Tetragonal Ti8MnFe5Pd2 from first principles

Ti8MnFe5Pd2 was built from Ti4Mn3Pd (P4/mmm) by replacing 83.3% of the Mn by Fe in an ordered pattern.

We optimised the atoms and lattice with plane-wave PBEsol in Quantum ESPRESSO, keeping the symmetry. For comparison we relaxed it with the machine-learned potential SevenNet-0.

Computing times, on virtual CPUs of a shared AMD EPYC server
Method | k-points | One run
PBEsol (Quantum ESPRESSO) | 6×6×6 | 19 min on 16 CPUs
r2SCAN (VASP) | 6×6×6 | not given
SevenNet-0 | n/a | under 1 s on 1 CPU
One run is the wall time to compute the 16-atom cell from scratch, at fixed geometry with those k-points, plus any analysis of its bands, orbitals and charges, which differs between methods.

The formation energy's elemental references include antiferromagnetic fcc Mn. The density of states is a broadened average over interpolated bands, and can be 20% or more from the value at the Fermi level itself. The spins were started parallel, and another order may lie lower.

Formation energy (eV/atom): PBEsol gives −0.426, SevenNet-0 gives −0.490
Spin moment per atom (μB): PBEsol gives 0.01
Volume per atom (Å³): PBEsol gives 13.17, SevenNet-0 gives 13.70
Bulk modulus (GPa): SevenNet-0 gives 175
Density of states within 0.4 eV of E_F (states/eV per atom): PBEsol gives 0.79

It has no band gap in PBEsol, and the states at the Fermi level are mainly Ti d and Fe d.

At 0 K, SevenNet-0 finds no imaginary vibration in a supercell of 64 atoms. Its PBEsol energy of mixing from Ti4Mn3Pd and Ti4Fe3Pd in the P4/mmm structure is −15 meV/atom.

data_Ti8MnFe5Pd2
_symmetry_space_group_name_H-M 'I4/mmm'
_symmetry_Int_Tables_number 139
_cell_length_a 5.912
_cell_length_b 5.912
_cell_length_c 12.059
_cell_angle_alpha 90
_cell_angle_beta 90
_cell_angle_gamma 90
loop_
_atom_site_label
_atom_site_fract_x
_atom_site_fract_y
_atom_site_fract_z
Ti1 0.2491 0.2491 0.1194
Mn1 0 0 0
Fe1 0 0 0.5
Fe2 0 0 0.2497
Fe3 0 0.5 0
Pd1 0 0.5 0.25